ZrVCu2Ga4 (P4mm)

This crystal was modelled from ZrVCu2Ge4 (P4mm) by replacing Ge by Ga.

Method
Structure relaxed by PBEsol in a DFT program. Relaxed separately: the hybrid HSE06, the machine-learned potential PET-OMat-S and the hybrid HSE12s.

Computing times, on virtual CPUs of a shared AMD EPYC server
Method | k-points | One run
PBEsol | 10×10×4 | 82 s on 1 CPU
r2SCAN | 10×10×4 | 54 s on 1 CPU
HSE06 | 8×8×3 | 76 s on 4 CPUs
HSE12s | 8×8×3 | 95 s on 4 CPUs
PET-OMat-S | n/a | under 1 s on 1 CPU
PBEsol+DMFT (w2dynamics) | 10×10×4 | not given
One run is the wall time to compute the 8-atom cell from scratch, at fixed geometry with those k-points, plus any analysis of its bands, orbitals and charges, which differs between methods. DMFT's k-points and times are for primitive cells, which can have fewer atoms, and one run covers its bands and all the iterations of its loop.

HSE06 tends to make a metal's bands too wide and its moments too large, so a GGA is often nearer to measurement. HSE12s tends to make a metal's bands too wide and its moments too large, so a GGA is often nearer to measurement. HSE12s is a refit of the screened hybrid HSE06, with more exact exchange of half the range. The density of states is a broadened average over interpolated bands, and can be 20% or more from the value at the Fermi level itself.

Structure
The crystal is tetragonal (P4mm). Its primitive cell in JSON:
{"lattice_angstrom": [[3.7843, 0.0, 0.0], [0.0, 3.7843, 0.0], [0.0, 0.0, 8.3121]], "species": ["V", "Cu", "Cu", "Ga", "Ga", "Ga", "Ga", "Zr"], "fractional": [[0.5, 0.5, 0.4988], [0.5, 0.0, 0.7183], [0.0, 0.5, 0.7183], [0.0, 0.0, 0.5175], [0.5, 0.5, 0.9144], [0.5, 0.0, 0.2507], [0.0, 0.5, 0.2507], [0.0, 0.0, 0.9773]]}

Stability
At 0 K, PBEsol finds no imaginary vibration at the zone centre.

Properties
Formation energy (eV/atom): PBEsol gives −0.245, HSE06 gives −0.224, PET-OMat-S gives −0.197
Volume per atom (Å³): PBEsol gives 14.88, HSE06 gives 15.29, PET-OMat-S gives 15.60, HSE12s gives 15.35
Bulk modulus (GPa): PBEsol gives 124, PET-OMat-S gives 98
Density of states at E_F (states/eV per atom): PBEsol gives 0.54, HSE06 gives 0.38, HSE12s gives 0.38
Shear modulus (GPa): PBEsol gives 71, PET-OMat-S gives 53
Debye temperature from elasticity (K): PBEsol gives 409, PET-OMat-S gives 357
Highest phonon at Γ (cm⁻¹): PBEsol gives 267, PET-OMat-S gives 249

It has no band gap in PBEsol. It has none in HSE06 or HSE12s either. Dynamical mean-field theory (PBEsol+DMFT in w2dynamics; U = 4.9 eV and J = 0.64 eV on V d) describes the paramagnet at 600 K. Such results depend on U and J. The paramagnet is a Fermi liquid. It has a mass enhancement of 1.3 and no large unscreened d moment.